Relaxed structures: InGa2AlP4

One point defect at a time was put into InGa2AlP4: In-on-Ga antisite; Al-on-In antisite; Ga-on-In antisite. The perfect cell has 32 atoms. Its lattice was held, and the atoms relaxed.

A neutral In-on-Ga antisite in InGa2AlP4 (P-4m2), 32-atom cell, relaxed in PBEsol (VASP):
32
Lattice="0 0 7.8451 0 -7.8451 0 11.1441 3.9226 -3.9226" pbc="T T T"
P 9.797 -3.922 -1.961
Ga 8.462 -1.961 -1.961
P 9.797 -0.001 -1.961
Ga 8.456 1.961 -1.961
P 7.048 1.961 -0.099
Al 0.024 -7.823 0.025
P 1.382 -5.884 0.027
Al 0.024 -3.944 0.025
In 5.547 -3.892 -0.024
P 1.323 -1.961 0.013
P 7.149 -1.961 0.001
In 5.547 -0.031 -0.024
Ga 2.736 -5.884 1.961
P 4.021 -3.907 1.961
P 9.896 -3.826 1.961
Ga 2.68 -1.961 1.961
Ga 8.471 -1.961 1.961
P 9.896 -0.097 1.961
P 4.021 -0.015 1.961
In 8.462 1.961 1.961
Al 0.024 -7.823 3.897
P 1.382 -5.884 3.895
Al 0.024 -3.944 3.897
In 5.547 -3.892 3.947
P 1.323 -1.961 3.909
P 7.149 -1.961 3.922
In 5.547 -0.031 3.947
P 7.048 1.961 4.022
Ga 2.679 -5.884 5.884
P 3.962 -3.899 5.884
Ga 2.63 -1.961 5.884
P 3.962 -0.023 5.884

A neutral Al-on-In antisite in InGa2AlP4 (P-4m2), 32-atom cell, relaxed in PBEsol (VASP):
{"group": "I-4m2", "cell": {"a": 7.845, "c": 22.288}, "sites": [["Al", "2a", 0, 0, 0], ["Al", "2c", 0, 0.5, 0.25], ["Al", "2d", 0, 0.5, 0.75], ["Al", "4e", 0, 0, 0.2522], ["Ga", "16j", 0.2473, 0.2474, 0.8716], ["In", "2b", 0, 0, 0.5], ["In", "4f", 0, 0.5, 0.5002], ["P", "8i", 0, 0.238, 0.9337], ["P", "8i", 0, 0.2482, 0.1904], ["P", "8i", 0, 0.2506, 0.4296], ["P", "8i", 0, 0.253, 0.688]]}

A neutral Ga-on-In antisite in InGa2AlP4 (P-4m2), 32-atom cell, relaxed in PBEsol (VASP):
{"group": "I-4m2", "cell": {"a": 7.845, "c": 22.288}, "sites": [["Al", "2c", 0, 0.5, 0.25], ["Al", "2d", 0, 0.5, 0.75], ["Al", "4e", 0, 0, 0.2524], ["Ga", "2a", 0, 0, 0], ["Ga", "16j", 0.247, 0.247, 0.1283], ["In", "2b", 0, 0, 0.5], ["In", "4f", 0, 0.5, 0.5001], ["P", "8i", 0, 0.2379, 0.934], ["P", "8i", 0, 0.2481, 0.1905], ["P", "8i", 0, 0.2506, 0.4296], ["P", "8i", 0, 0.2534, 0.6878]]}
